BaMgAg2In (I-4m2)

BaMgAg2In was built from BaMgAg2Al (I-4m2) by replacing Al by In.

Method
Our DFT code relaxed the cell in r2SCAN, with our DFT code's soft PAW datasets, plane waves to 500 eV, Gaussian smearing of 0.1 eV. A copy was also relaxed with the hybrid HSE06 (our DFT code).

Computing times, on virtual CPUs of a shared AMD EPYC server
Method | k-points | One run
r2SCAN (our DFT code) | 9×9×9 | 1.8 min on 1 CPU
SCAN (GPAW) | 9×9×9 | not given
HISS (our DFT code) | 7×7×7 | 78 s on 6 CPUs
HSE06 (our DFT code) | 7×7×7 | 1.8 min on 6 CPUs
One run is the wall time to compute the 5-atom cell from scratch, at fixed geometry with those k-points, plus any analysis of its bands, orbitals and charges, which differs between methods.

The plasma energy is the unscreened one, from the bands' slopes on the Fermi surface, which was sampled on a fine grid of its own, and not on the k-mesh. It is not the plasmon's energy, which is shifted by transitions between bands. Among metals that have been measured, Drude fits to optical data mostly come within 10% of such values for simple and noble metals. They are up to about 40% lower for transition metals and their compounds, and lower still for strongly correlated ones. The mean over directions is a root mean square. The resistivity is only the part that phonons cause in a perfect, ordered crystal, by the Boltzmann equation with harmonic phonons and no thermal expansion. In tests, half of 74 compounds measured 1.1 to 2 times r2SCAN's value, or 1.2 to 2.1 times PBEsol's, in part from their defects. A quarter measured more, carbides often several times as much, and a few about a third less than was computed. The mean over directions is the inverse of the mean conductivity, and is near a polycrystal's value. HSE06 tends to make a metal's bands too wide and its moments too large, so a GGA is often nearer to measurement.

Structure
{"space_group": "I-4m2 (No. 119)", "abc_angstrom": [4.604, 4.604, 12.556], "angles": [90, 90, 90], "sites": [["Mg", "2d", 0.5, 0, 0.25], ["In", "2c", 0, 0.5, 0.25], ["Ag", "4e", 0, 0, 0.3855], ["Ba", "2a", 0, 0, 0]]}

Properties
Method | Formation energy (eV/atom) | Volume per atom (Å³) | Resistivity from phonons at 300 K (mean over directions), in μΩ cm | Drude plasma energy (mean over directions), in eV
r2SCAN | −0.295 | 26.61 | 22.1 | 4.79
HSE06 | −0.278 | 27.20 | n/a | n/a

It has no band gap in r2SCAN. It has none in HISS or HSE06 either.

Stability
At 0 K, r2SCAN finds no imaginary vibration in a supercell of 135 atoms.